Relaxed structures: FeNiB2

Biaxial strain was applied to FeNiB2 in the (001) plane. Positive strain is tensile. Indices refer to the conventional cell of the ordered crystal (Pmn21). The atoms and the rest of the lattice relaxed, so that the only stress is the imposed one.

FeNiB2 (Pmn21), -2.4% biaxial strain in the (001) plane, relaxed in PBE (VASP):
{"group": "Pmn2_1", "cell": {"a": 2.999, "b": 5.076, "c": 4.052}, "sites": [["B", "2a", 0, 0.226, 0.6222], ["B", "2a", 0, 0.7048, 0.8817], ["Fe", "2a", 0, 0.573, 0.3695], ["Ni", "2a", 0, 0.0755, 0.1266]]}

FeNiB2 (Pmn21), -1.2% biaxial strain in the (001) plane, relaxed in PBE (VASP):
{"group": "Pmn2_1", "cell": {"a": 3.035, "b": 5.139, "c": 4.005}, "sites": [["B", "2a", 0, 0.2269, 0.6228], ["B", "2a", 0, 0.7044, 0.8813], ["Fe", "2a", 0, 0.5718, 0.3712], ["Ni", "2a", 0, 0.0746, 0.1248]]}

FeNiB2 (Pmn21), +1.2% biaxial strain in the (001) plane, relaxed in PBE (VASP):
{"group": "Pmn2_1", "cell": {"a": 3.109, "b": 5.263, "c": 3.926}, "sites": [["B", "2a", 0, 0.2291, 0.6231], ["B", "2a", 0, 0.704, 0.8813], ["Fe", "2a", 0, 0.5699, 0.3743], ["Ni", "2a", 0, 0.0731, 0.1214]]}

FeNiB2 (Pmn21), +2.4% biaxial strain in the (001) plane, relaxed in PBE (VASP) (doubtful):
{"group": "Pmn2_1", "cell": {"a": 3.146, "b": 5.326, "c": 3.891}, "sites": [["B", "2a", 0, 0.2305, 0.6231], ["B", "2a", 0, 0.7041, 0.8815], ["Fe", "2a", 0, 0.5692, 0.3756], ["Ni", "2a", 0, 0.0726, 0.1198]]}

FeNiB2 (Pmn21), +2.4% biaxial strain in the (001) plane, other dimensions held, relaxed in PBE (VASP):
{"group": "Pmn2_1", "cell": {"a": 3.146, "b": 5.326, "c": 3.964}, "sites": [["B", "2a", 0, 0.2304, 0.6221], ["B", "2a", 0, 0.7034, 0.8829], ["Fe", "2a", 0, 0.5691, 0.3744], ["Ni", "2a", 0, 0.0732, 0.1205]]}
